Relaxed structures: Au7Zn

In Au7Zn, one Zn atom in 4 was replaced by Li, Ag or Hg. All runs used one cell of 32 atoms, in which the atoms and the lattice relaxed.

Au7Zn (Fm-3m), relaxed in PBEsol:
{"group": "Fm-3m", "cell": {"a": 8.11}, "sites": [["Au", "4a", 0, 0, 0], ["Au", "24d", 0, 0.25, 0.25], ["Zn", "4b", 0, 0, 0.5]]}

Au7Zn (Fm-3m), relaxed in HSE06:
{"group": "Fm-3m", "cell": {"a": 8.198}, "sites": [["Au", "4a", 0, 0, 0], ["Au", "24d", 0, 0.25, 0.25], ["Zn", "4b", 0, 0, 0.5]]}

Li substituting for Zn in Au7Zn (Fm-3m), 1 in 4, relaxed in r2SCAN:
{"group": "Pm-3m", "cell": {"a": 8.186}, "sites": [["Au", "1a", 0, 0, 0], ["Au", "3c", 0, 0.5, 0.5], ["Au", "12i", 0, 0.2501, 0.2501], ["Au", "12j", 0.2503, 0.2503, 0.5], ["Li", "1b", 0.5, 0.5, 0.5], ["Zn", "3d", 0, 0, 0.5]]}

Li substituting for Zn in Au7Zn (Fm-3m), 1 in 4, relaxed in PBEsol:
{"group": "Pm-3m", "cell": {"a": 8.11}, "sites": [["Au", "1a", 0, 0, 0], ["Au", "3c", 0, 0.5, 0.5], ["Au", "12i", 0, 0.2501, 0.2501], ["Au", "12j", 0.2503, 0.2503, 0.5], ["Li", "1b", 0.5, 0.5, 0.5], ["Zn", "3d", 0, 0, 0.5]]}

Li substituting for Zn in Au7Zn (Fm-3m), 1 in 4, relaxed in HSE06:
{"group": "Pm-3m", "cell": {"a": 8.199}, "sites": [["Au", "1a", 0, 0, 0], ["Au", "3c", 0, 0.5, 0.5], ["Au", "12i", 0, 0.2501, 0.2501], ["Au", "12j", 0.2504, 0.2504, 0.5], ["Li", "1b", 0.5, 0.5, 0.5], ["Zn", "3d", 0, 0, 0.5]]}

Ag substituting for Zn in Au7Zn (Fm-3m), 1 in 4, relaxed in r2SCAN:
{"group": "Pm-3m", "cell": {"a": 8.203}, "sites": [["Ag", "1b", 0.5, 0.5, 0.5], ["Au", "1a", 0, 0, 0], ["Au", "3c", 0, 0.5, 0.5], ["Au", "12i", 0, 0.2496, 0.2496], ["Au", "12j", 0.247, 0.247, 0.5], ["Zn", "3d", 0, 0, 0.5]]}

Ag substituting for Zn in Au7Zn (Fm-3m), 1 in 4, relaxed in PBEsol:
{"group": "Pm-3m", "cell": {"a": 8.125}, "sites": [["Ag", "1b", 0.5, 0.5, 0.5], ["Au", "1a", 0, 0, 0], ["Au", "3c", 0, 0.5, 0.5], ["Au", "12i", 0, 0.2497, 0.2497], ["Au", "12j", 0.2474, 0.2474, 0.5], ["Zn", "3d", 0, 0, 0.5]]}

Ag substituting for Zn in Au7Zn (Fm-3m), 1 in 4, relaxed in HSE06:
{"group": "Pm-3m", "cell": {"a": 8.216}, "sites": [["Ag", "1b", 0.5, 0.5, 0.5], ["Au", "1a", 0, 0, 0], ["Au", "3c", 0, 0.5, 0.5], ["Au", "12i", 0, 0.2496, 0.2496], ["Au", "12j", 0.2472, 0.2472, 0.5], ["Zn", "3d", 0, 0, 0.5]]}

Hg substituting for Zn in Au7Zn (Fm-3m), 1 in 4, relaxed in r2SCAN:
{"group": "Pm-3m", "cell": {"a": 8.219}, "sites": [["Au", "1a", 0, 0, 0], ["Au", "3c", 0, 0.5, 0.5], ["Au", "12i", 0, 0.249, 0.249], ["Au", "12j", 0.2438, 0.2438, 0.5], ["Hg", "1b", 0.5, 0.5, 0.5], ["Zn", "3d", 0, 0, 0.5]]}

Hg substituting for Zn in Au7Zn (Fm-3m), 1 in 4, relaxed in PBEsol:
{"group": "Pm-3m", "cell": {"a": 8.14}, "sites": [["Au", "1a", 0, 0, 0], ["Au", "3c", 0, 0.5, 0.5], ["Au", "12i", 0, 0.2492, 0.2492], ["Au", "12j", 0.2447, 0.2447, 0.5], ["Hg", "1b", 0.5, 0.5, 0.5], ["Zn", "3d", 0, 0, 0.5]]}

Hg substituting for Zn in Au7Zn (Fm-3m), 1 in 4, relaxed in HSE06:
{"group": "Pm-3m", "cell": {"a": 8.228}, "sites": [["Au", "1a", 0, 0, 0], ["Au", "3c", 0, 0.5, 0.5], ["Au", "12i", 0, 0.2492, 0.2492], ["Au", "12j", 0.2448, 0.2448, 0.5], ["Hg", "1b", 0.5, 0.5, 0.5], ["Zn", "3d", 0, 0, 0.5]]}
